Relaxed structures: Sn3Si5

One point defect at a time was put into Sn3Si5: Sn-on-Si antisite (next to 1 Si and 3 Sn); Li interstitial. The perfect cell has 32 atoms. Its lattice was held, and the atoms relaxed.

A neutral Sn-on-Si antisite (next to 1 Si and 3 Sn) in Sn3Si5 (P-43m), 32-atom cell, relaxed in r2SCAN (VASP):
{"group": "R3m", "cell": {"a": 16.586, "c": 10.157}, "sites": [["Si", "3a", 0, 0, 0.2669], ["Si", "9b", 0.0001, 0.5, 0.0132], ["Si", "9b", 0.0884, 0.1768, 0.6589], ["Si", "9b", 0.1594, 0.0797, 0.333], ["Si", "9b", 0.1669, 0.3339, 0.5816], ["Si", "18c", 0.0856, 0.4103, 0.6621], ["Sn", "3a", 0, 0, 0.0126], ["Sn", "9b", 0.0885, 0.1769, 0.9107], ["Sn", "9b", 0.1677, 0.0838, 0.5856], ["Sn", "18c", 0.0012, 0.2499, 0.2499]]}

A neutral Sn-on-Si antisite (next to 1 Si and 3 Sn) in Sn3Si5 (P-43m), 32-atom cell, relaxed in PBE (GPAW):
{"group": "R3m", "cell": {"a": 16.713, "c": 10.235}, "sites": [["Si", "3a", 0, 0, 0.2671], ["Si", "9b", 0.0001, 0.5001, 0.0135], ["Si", "9b", 0.0885, 0.1769, 0.6587], ["Si", "9b", 0.1593, 0.0797, 0.333], ["Si", "9b", 0.1669, 0.3339, 0.5816], ["Si", "18c", 0.0857, 0.4103, 0.662], ["Sn", "3a", 0, 0, 0.0129], ["Sn", "9b", 0.0885, 0.177, 0.9106], ["Sn", "9b", 0.1677, 0.0839, 0.5856], ["Sn", "18c", 0.0012, 0.2499, 0.2498]]}

A neutral Li interstitial in Sn3Si5 (P-43m), 32-atom cell, relaxed in r2SCAN (VASP):
{"group": "I-43m", "cell": {"a": 11.728}, "sites": [["Li", "2a", 0, 0, 0], ["Si", "8c", 0.1326, 0.1326, 0.1326], ["Si", "8c", 0.2492, 0.2492, 0.7508], ["Si", "24g", 0.1309, 0.3677, 0.3677], ["Sn", "12d", 0, 0.25, 0.5], ["Sn", "12e", 0, 0, 0.2536]]}

A neutral Li interstitial in Sn3Si5 (P-43m), 32-atom cell, relaxed in PBE (GPAW):
{"group": "I-43m", "cell": {"a": 11.818}, "sites": [["Li", "2a", 0, 0, 0], ["Si", "8c", 0.1327, 0.1327, 0.1327], ["Si", "8c", 0.2491, 0.2491, 0.7509], ["Si", "24g", 0.131, 0.3676, 0.3676], ["Sn", "12d", 0, 0.25, 0.5], ["Sn", "12e", 0, 0, 0.2534]]}
